Relaxed structures: TiNbW2N4

In TiNbW2N4, one N atom in 12 (next to 2 Nb, 1 Ti and 3 W) was replaced by C, O or F. All runs used one cell of 24 atoms, in which the atoms and the lattice relaxed.

TiNbW2N4 (Amm2), relaxed in r2SCAN+rVV10:
{"group": "Amm2", "cell": {"a": 2.876, "b": 5.634, "c": 9.968}, "sites": [["N", "4d", 0, 0.246, 0.0848], ["N", "4e", 0.5, 0.2433, 0.8315], ["Nb", "2a", 0, 0, 0.4169], ["Ti", "2b", 0.5, 0, 0.6682], ["W", "2a", 0, 0, 0.9171], ["W", "2b", 0.5, 0, 0.1653]]}

C substituting for N (next to 2 Nb, 1 Ti and 3 W) in TiNbW2N4 (Amm2), 1 in 12, relaxed in r2SCAN:
24
Lattice="-2.8865 -5.6384 -0.0007 2.8864 -2.8186 5.0056 -2.8864 2.8197 5.0062" pbc="T T T"
N -0.009 -1.382 0.844
N -2.887 -4.259 0.855
Ti -1.443 -2.819 1.686
N -4.332 -4.193 3.311
N -1.442 -4.194 3.319
N -1.449 -1.443 3.322
C 1.443 -1.436 3.321
Nb 0.003 -5.64 4.179
W -2.886 -2.818 4.173
W 0.002 -2.813 4.172
Nb -2.887 0.001 4.174
Nb -0.003 -0.001 4.175
N -2.881 -4.192 5.847
N 0.003 -4.2 5.861
N -2.883 -1.442 5.856
N -0.004 -1.444 5.858
Ti -1.442 -5.638 6.689
W -4.33 -2.826 6.662
W -1.442 -2.819 6.66
W 1.442 -2.819 6.66
Ti -1.445 0.001 6.686
N -1.438 -4.264 8.327
N -1.442 -1.378 8.321
W -2.889 -5.632 9.174

C substituting for N (next to 2 Nb, 1 Ti and 3 W) in TiNbW2N4 (Amm2), 1 in 12, relaxed in PBEsol:
24
Lattice="-2.8722 -5.6065 -0.0005 2.8721 -2.8028 4.9803 -2.8721 2.8036 4.9808" pbc="T T T"
N -0.008 -1.379 0.842
N -2.873 -4.229 0.85
Ti -1.436 -2.803 1.675
N -4.31 -4.171 3.294
N -1.435 -4.174 3.302
N -1.44 -1.434 3.305
C 1.436 -1.427 3.303
Nb 0.004 -5.607 4.159
W -2.871 -2.802 4.152
W 0.001 -2.798 4.151
Nb -2.873 0.001 4.154
Nb -0.003 0 4.156
N -2.867 -4.174 5.819
N 0.003 -4.181 5.833
N -2.868 -1.428 5.826
N -0.003 -1.43 5.828
W -4.308 -2.808 6.63
W -1.435 -2.803 6.63
W 1.435 -2.803 6.629
Ti -1.438 -0.001 6.648
Ti -1.435 -5.607 6.652
N -1.432 -4.239 8.284
N -1.435 -1.37 8.278
W -2.874 -5.602 9.129

C substituting for N (next to 2 Nb, 1 Ti and 3 W) in TiNbW2N4 (Amm2), 1 in 12, relaxed in r2SCAN+rVV10:
24
Lattice="-2.8806 -5.6301 -0.0005 2.8804 -2.8146 4.995 -2.8804 2.8154 4.9955" pbc="T T T"
N -0.009 -1.381 0.843
N -2.881 -4.251 0.854
Ti -1.44 -2.815 1.682
N -4.323 -4.186 3.304
N -1.439 -4.189 3.311
N -1.446 -1.441 3.315
C 1.44 -1.434 3.313
Nb 0.003 -5.631 4.17
W -2.88 -2.814 4.164
W 0.002 -2.809 4.163
Nb -2.882 0.001 4.166
Nb -0.003 -0.001 4.166
N -2.875 -4.188 5.835
N 0.003 -4.195 5.85
N -2.877 -1.438 5.844
N -0.004 -1.44 5.847
W -4.321 -2.821 6.648
W -1.439 -2.815 6.647
W 1.439 -2.815 6.646
Ti -1.439 -5.63 6.674
Ti -1.442 0.001 6.671
N -1.435 -4.258 8.309
N -1.439 -1.376 8.303
W -2.883 -5.624 9.155

O substituting for N (next to 2 Nb, 1 Ti and 3 W) in TiNbW2N4 (Amm2), 1 in 12, relaxed in r2SCAN:
24
Lattice="-2.878 -5.6742 0.0164 2.8788 -2.852 5.0001 -2.8793 2.8232 4.9841" pbc="T T T"
N 0.014 -1.402 0.862
Ti -1.437 -2.835 1.692
N -4.311 -4.23 3.326
N -1.446 -4.226 3.314
N -1.428 -1.468 3.314
O 1.439 -1.485 3.317
Nb -2.886 -5.675 4.186
Nb 0.01 -5.675 4.178
W -0.029 -2.876 4.191
W -2.874 -2.849 4.164
Nb -2.88 -0.015 4.16
N -0.005 -7.124 5.839
N 0.003 -1.457 5.835
N -2.877 -1.445 5.831
N -2.889 -4.254 5.863
N -0.004 -4.25 5.857
W 1.448 -2.856 6.641
W -4.321 -2.821 6.617
Ti -1.445 -5.691 6.69
W -1.445 -2.854 6.66
Ti -1.435 -0.034 6.659
N -1.45 -4.317 8.317
N -1.439 -1.395 8.318
W 0.024 -0.054 9.175

O substituting for N (next to 2 Nb, 1 Ti and 3 W) in TiNbW2N4 (Amm2), 1 in 12, relaxed in PBEsol:
24
Lattice="-2.8638 -5.6419 0.0172 2.8645 -2.8366 4.9748 -2.865 2.8063 4.958" pbc="T T T"
N 0.014 -1.399 0.857
Ti -1.43 -2.82 1.681
N -4.29 -4.21 3.309
N -1.439 -4.206 3.298
N -1.422 -1.459 3.297
O 1.432 -1.469 3.292
W -2.86 -2.833 4.144
Nb -2.865 -0.017 4.14
Nb -2.87 -5.645 4.165
Nb 0.009 -5.646 4.158
W -0.027 -2.86 4.171
N -0.004 -7.079 5.812
N -2.874 -4.234 5.831
N -0.005 -4.232 5.827
N -2.862 -1.433 5.804
N 0.002 -1.445 5.807
W -4.298 -2.805 6.588
W -1.437 -2.839 6.628
W 1.438 -2.841 6.611
Ti -1.428 -0.032 6.625
Ti -1.438 -5.66 6.653
N -1.442 -4.293 8.274
N -1.433 -1.391 8.276
W 0.023 -0.055 9.127

O substituting for N (next to 2 Nb, 1 Ti and 3 W) in TiNbW2N4 (Amm2), 1 in 12, relaxed in r2SCAN+rVV10:
24
Lattice="-2.8716 -5.6657 0.016 2.8724 -2.8474 4.9888 -2.8728 2.8193 4.9731" pbc="T T T"
N 0.014 -1.402 0.861
Ti -1.434 -2.831 1.687
N -4.302 -4.224 3.318
N -1.443 -4.219 3.307
N -1.425 -1.466 3.306
O 1.436 -1.482 3.307
Nb -2.879 -5.666 4.176
Nb 0.01 -5.667 4.169
W -0.028 -2.87 4.181
W -2.867 -2.844 4.155
Nb -2.874 -0.015 4.15
N -0.005 -7.11 5.826
N -0.004 -4.246 5.844
N 0.003 -1.453 5.822
N -2.871 -1.441 5.819
N -2.883 -4.249 5.85
W 1.445 -2.851 6.627
W -4.311 -2.817 6.604
W -1.442 -2.85 6.645
Ti -1.432 -0.033 6.644
Ti -1.442 -5.682 6.674
N -1.447 -4.31 8.297
N -1.436 -1.392 8.299
W 0.024 -0.053 9.155

F substituting for N (next to 2 Nb, 1 Ti and 3 W) in TiNbW2N4 (Amm2), 1 in 12, relaxed in r2SCAN:
24
Lattice="-2.8867 -5.7056 0.0862 2.8741 -2.9224 5.0949 -2.8807 2.7736 5.0145" pbc="T T T"
N -0.007 -1.429 0.904
W -1.428 -0.034 1.671
Ti -1.433 -2.862 1.774
F -1.429 -6.919 3.091
N -4.31 -4.344 3.421
N -1.463 -4.329 3.416
N -1.41 -1.557 3.423
W -2.873 -2.928 4.24
Nb -2.884 -0.086 4.227
Nb -0.024 -0.083 4.249
Nb 0.014 -5.772 4.337
W -0.064 -2.992 4.367
N -2.864 -1.514 5.916
N -0.025 -7.221 5.99
N 0.004 -4.359 6.043
N -2.897 -4.331 5.963
N -0.016 -1.564 5.97
W -4.32 -2.844 6.611
Ti -1.44 -0.14 6.75
W -1.461 -2.953 6.809
Ti -1.469 -5.808 6.86
N -1.485 -4.459 8.49
N -1.458 -1.515 8.49
W 0.024 -0.212 9.335

F substituting for N (next to 2 Nb, 1 Ti and 3 W) in TiNbW2N4 (Amm2), 1 in 12, relaxed in r2SCAN+rVV10:
24
Lattice="-2.881 -5.6967 0.0844 2.8681 -2.9163 5.0821 -2.8739 2.7702 5.0028" pbc="T T T"
N -0.006 -1.429 0.902
W -1.426 -0.034 1.668
Ti -1.431 -2.858 1.768
F -1.42 -6.911 3.086
N -4.302 -4.335 3.411
N -1.461 -4.321 3.405
N -1.407 -1.552 3.412
W -2.867 -2.923 4.228
Nb -2.877 -0.085 4.217
Nb -0.023 -0.082 4.238
Nb 0.013 -5.761 4.325
W -0.064 -2.986 4.354
N -2.89 -4.325 5.948
N -2.857 -1.509 5.902
N -0.026 -7.207 5.975
N 0.003 -4.353 6.028
N -0.016 -1.558 5.955
W -4.311 -2.839 6.596
Ti -1.437 -0.137 6.734
Ti -1.466 -5.797 6.841
W -1.458 -2.947 6.792
N -1.482 -4.449 8.468
N -1.455 -1.51 8.468
W 0.022 -0.208 9.312
